Computed properties of Sr2Ir (C2/m)

This crystal was built from Sr2Ir (Fm-3m) by relaxing it anew from a structure of space group C2/m.

The geometry is from r2SCAN (VASP, 450 eV cutoff) under symmetry constraints. Values from the hybrid HSE06 (our DFT code), PBEsol (VASP) and the machine-learned potential PET-OMAD-S follow a separate relaxation.

Computing times, on virtual CPUs of a shared AMD EPYC server
Method | k-points | One run
r2SCAN (VASP) | 9×9×5 | not given
PBEsol (VASP) | 9×9×5 | not given
r2SCAN-L (VASP) | 9×9×5 | not given
r2SCAN+D3(BJ)-ATM (our DFT code) | 9×9×5 | 99 s on 2 CPUs
HSE06 (our DFT code) | 7×7×4 | 1.8 min on 4 CPUs
HSE12s+SOC (our DFT code) | 7×7×4 | 2.6 min on 16 CPUs
PET-OMAD-S | n/a | under 1 s on 1 CPU
One run is the wall time to compute the 6-atom cell from scratch, at fixed geometry with those k-points, plus any analysis of its bands, orbitals and charges, which differs between methods.

Optical values are for the mean permittivity over polarisations, from direct transitions, broadened by 0.1 eV or more, and lack excitons, local fields and phonons. They have a k-mesh of their own (14×14×8), which can leave them a few per cent off. Free electrons have Gaussian fillings of 0.2 eV here, and an assumed damping of 0.1 eV. In tests on known metals, the reflectance of orange or red light was typically 5 points off, but up to 30 in coloured ones such as copper and gold. In tests on known crystals, the index and extinction at 193 nm were typically 0.1 off, and at times 0.6. HSE06 tends to make a metal's bands too wide and its moments too large, so a GGA is often nearer to measurement.

The crystal is monoclinic (C2/m). Its primitive cell in JSON:
{"lattice_angstrom": [[5.9413, -2.2756, 0.0068], [5.9413, 2.2756, 0.0068], [-4.7446, 0.0, 7.0646]], "species": ["Sr", "Sr", "Sr", "Sr", "Ir", "Ir"], "fractional": [[0.0848, 0.0848, 0.3738], [0.9152, 0.9152, 0.6262], [0.3074, 0.3074, 0.903], [0.6926, 0.6926, 0.097], [0.3817, 0.3817, 0.3473], [0.6183, 0.6183, 0.6527]]}

Property | r2SCAN | HSE06 | PBEsol | PET-OMAD-S
Formation energy (eV/atom) | −0.176 | −0.099 | −0.091 | −0.085
Volume per atom (Å³) | 31.86 | 32.16 | 30.46 | 30.42
Reflectance at 589 nm (%) | 40.1 | n/a | 44.1 | n/a
Refractive index at 589 nm | 2.55 | n/a | 2.82 | n/a
Extinction coefficient at 193 nm | 1.20 | n/a | 1.32 | n/a
Bulk modulus (GPa) | n/a | 27 | n/a | 31

It has no band gap in r2SCAN. It has none in HSE06 or HSE12s+SOC either.

At 0 K, PBEsol in our DFT code finds no imaginary vibration at the zone centre.